Tetragonal TaCuGe2 from first principles

TaCuGe2 was derived from TaCuGa2 (P4/mmm) by replacing Ga by Ge.

How was it computed?
r2SCAN: meta-GGA DFT (VASP), gave the structure
PBEsol: plane-wave DFT (VASP), relaxed for itself
LDA+SOC: all-electron DFT (FLEUR), at the r2SCAN geometry
PET-OMAD-S: machine-learned potential, relaxed for itself

Computing times, on virtual CPUs of a shared Intel Xeon server
Method | k-points | One run
r2SCAN (VASP) | 9×9×10 | not given
PBEsol (VASP) | 9×9×10 | not given
LDA+SOC (FLEUR) | 9×9×10 | 18 min on 2 CPUs
MS1 (VASP) | 9×9×10 | not given
PET-OMAD-S | n/a | under 1 s on 1 CPU
One run is the wall time to compute the 4-atom cell from scratch, at fixed geometry with those k-points, plus any analysis of its bands, orbitals and charges, which differs between methods.

A machine-learned potential finds that this structure, once disturbed, distorts and gains at least 44 meV per atom. The Fermi velocity is from interpolated bands, which at times puts it 10 to 20% too low. The density of states is a broadened average over interpolated bands, and can be 20% or more from the value at the Fermi level itself.

Where are the atoms?
Tetragonal, P4/mmm (No. 123), with a = 4.176 Å, c = 3.495 Å
Cu 1c (1/2, 1/2, 0)
Ge 2e (0, 1/2, 1/2)
Ta 1a (0, 0, 0)

What does the calculation predict?
Formation energy (eV/atom): r2SCAN gives 0.132, PBEsol gives 0.015
Volume per atom (Å³): r2SCAN gives 15.24, PBEsol gives 15.04, PET-OMAD-S gives 14.96
Bulk modulus (GPa): PBEsol gives 152, PET-OMAD-S gives 145
Density of states at E_F (states/eV per atom): r2SCAN gives 0.50, PBEsol gives 0.51, LDA+SOC gives 0.52
Shear modulus (GPa): PBEsol gives 25, PET-OMAD-S gives 34
Highest phonon at Γ (cm⁻¹): PBEsol gives 233, PET-OMAD-S gives 224
Mean Fermi velocity (10⁵ m/s): r2SCAN gives 5.9, PBEsol gives 5.7, LDA+SOC gives 5.4

It has no band gap in r2SCAN, and the states at the Fermi level are mainly Ta d and Ge p.

What is known of its stability?
At 0 K, PBEsol finds no imaginary vibration at the zone centre, though PET-OMAD-S finds it unstable, with imaginary vibration in a supercell of 32 atoms (down to 38i cm⁻¹). In r2SCAN it is unstable against its elements.